Relaxed structures: TaW8Mo3

One point defect at a time was put into TaW8Mo3: Ta-on-Mo antisite (next to 2 Mo and 6 W); W-on-Mo antisite (next to 1 Mo and 7 W). The perfect cell has 36 atoms. Its lattice was held, and the atoms relaxed.

TaW8Mo3 (C2/m), relaxed in r2SCAN:
{"group": "C2/m", "cell": {"a": 9.52, "b": 4.489, "c": 9.521, "beta": 109.45}, "sites": [["Mo", "2d", 0, 0.5, 0.5], ["Mo", "4i", 0.0838, 0.5, 0.2512], ["Ta", "2a", 0, 0, 0], ["W", "4i", 0.0828, 0, 0.7475], ["W", "4i", 0.1667, 0, 0.5008], ["W", "4i", 0.1687, 0.5, 0.9998], ["W", "4i", 0.2486, 0.5, 0.7473]]}

TaW8Mo3 (C2/m), relaxed in PBEsol:
{"group": "C2/m", "cell": {"a": 9.472, "b": 4.465, "c": 9.471, "beta": 109.5}, "sites": [["Mo", "2d", 0, 0.5, 0.5], ["Mo", "4i", 0.0838, 0.5, 0.2513], ["Ta", "2a", 0, 0, 0], ["W", "4i", 0.0828, 0, 0.7476], ["W", "4i", 0.1668, 0, 0.5008], ["W", "4i", 0.1684, 0.5, 0.9998], ["W", "4i", 0.2487, 0.5, 0.7474]]}

A neutral Ta-on-Mo antisite (next to 2 Mo and 6 W) in TaW8Mo3 (C2/m), 36-atom cell, relaxed in r2SCAN:
{"group": "C2/m", "cell": {"a": 9.52, "b": 13.467, "c": 9.521, "beta": 109.45}, "sites": [["Mo", "4h", 0, 0.1663, 0.5], ["Mo", "4i", 0.0843, 0.5, 0.2496], ["Mo", "8j", 0.0832, 0.1666, 0.2505], ["Ta", "2a", 0, 0, 0], ["Ta", "2d", 0, 0.5, 0.5], ["Ta", "4g", 0, 0.3331, 0], ["W", "4i", 0.083, 0, 0.7476], ["W", "4i", 0.1666, 0, 0.5008], ["W", "4i", 0.1689, 0.5, 0.0003], ["W", "4i", 0.2494, 0, 0.251], ["W", "8j", 0.0829, 0.3333, 0.7477], ["W", "8j", 0.1677, 0.332, 0.5006], ["W", "8j", 0.1686, 0.1667, 0.9995], ["W", "8j", 0.2485, 0.1667, 0.7477]]}

A neutral Ta-on-Mo antisite (next to 2 Mo and 6 W) in TaW8Mo3 (C2/m), 36-atom cell, relaxed in PBEsol:
{"group": "C2/m", "cell": {"a": 9.472, "b": 13.396, "c": 9.471, "beta": 109.5}, "sites": [["Mo", "4h", 0, 0.1663, 0.5], ["Mo", "4i", 0.0843, 0.5, 0.2498], ["Mo", "8j", 0.0833, 0.1666, 0.2507], ["Ta", "2a", 0, 0, 0], ["Ta", "2d", 0, 0.5, 0.5], ["Ta", "4g", 0, 0.3331, 0], ["W", "4i", 0.0829, 0, 0.7477], ["W", "4i", 0.1665, 0, 0.5008], ["W", "4i", 0.1686, 0.5, 0.0003], ["W", "4i", 0.2494, 0, 0.251], ["W", "8j", 0.083, 0.3332, 0.7479], ["W", "8j", 0.1677, 0.3321, 0.5006], ["W", "8j", 0.1683, 0.1667, 0.9996], ["W", "8j", 0.2486, 0.1667, 0.7478]]}

A neutral W-on-Mo antisite (next to 1 Mo and 7 W) in TaW8Mo3 (C2/m), 36-atom cell, relaxed in r2SCAN:
36
Lattice="4.7602 -6.7336 0.0028 -4.7602 -6.7336 -0.0028 3.1747 0 -8.9759" pbc="T T T"
W 6.329 -8.979 -8.971
W 1.568 -6.734 -8.974
W 6.329 -4.489 -8.971
Mo 3.175 -11.223 -6.721
W 1.584 -8.978 -6.709
W 4.765 -8.978 -6.706
W 0.004 -6.734 -6.71
Mo 3.175 -6.734 -6.72
W 6.344 -6.734 -6.707
W 1.584 -4.489 -6.709
W 4.765 -4.489 -6.706
Mo 3.175 -2.244 -6.721
Mo 1.586 -11.222 -4.489
W 0.003 -8.977 -4.495
W 3.173 -8.979 -4.48
W -1.59 -6.734 -4.484
Mo 1.589 -6.734 -4.49
W 4.763 -6.734 -4.494
W 0.003 -4.49 -4.495
W 3.173 -4.488 -4.48
Mo 1.586 -2.245 -4.489
Mo 0 -11.223 -2.255
W -1.591 -8.979 -2.269
W 1.591 -8.979 -2.267
W -3.169 -6.734 -2.269
W 0 -6.734 -2.254
W 3.169 -6.734 -2.267
W -1.591 -4.488 -2.269
W 1.591 -4.488 -2.267
Mo 0 -2.244 -2.255
W -3.155 -8.979 -0.003
Ta 0 -8.977 -0.001
W 1.607 -6.734 0
W -3.155 -4.488 -0.003
Ta 0 -4.49 -0.001
Ta 0 0 0

A neutral W-on-Mo antisite (next to 1 Mo and 7 W) in TaW8Mo3 (C2/m), 36-atom cell, relaxed in PBEsol:
36
Lattice="4.7361 -6.6979 0.0005 -4.7361 -6.6979 -0.0005 3.1629 0 -8.9277" pbc="T T T"
W 6.304 -8.931 -8.925
W 1.566 -6.698 -8.925
W 6.304 -4.465 -8.925
Mo 3.162 -11.163 -6.684
W 1.58 -8.931 -6.674
W 4.744 -8.931 -6.673
W 0.008 -6.698 -6.674
Mo 3.163 -6.698 -6.683
W 6.316 -6.698 -6.674
W 1.58 -4.465 -6.674
W 4.744 -4.465 -6.673
Mo 3.162 -2.233 -6.684
Mo 1.58 -11.163 -4.465
W 0.004 -8.93 -4.47
W 3.16 -8.931 -4.458
W -1.579 -6.698 -4.459
Mo 1.583 -6.698 -4.466
W 4.74 -6.698 -4.471
W 0.004 -4.466 -4.47
W 3.16 -4.465 -4.458
Mo 1.58 -2.233 -4.465
W -1.582 -8.932 -2.254
W 1.584 -8.932 -2.254
W -3.153 -6.698 -2.254
W 3.155 -6.698 -2.255
W -1.582 -4.464 -2.254
W 1.584 -4.464 -2.254
Mo 0.001 -11.164 -2.244
W 0.002 -6.698 -2.243
Mo 0.001 -2.232 -2.244
W -3.141 -8.931 -0.001
Ta 0 -8.93 -0.001
W 1.597 -6.698 0
W -3.141 -4.465 -0.001
Ta 0 -4.466 -0.001
Ta 0 0 0
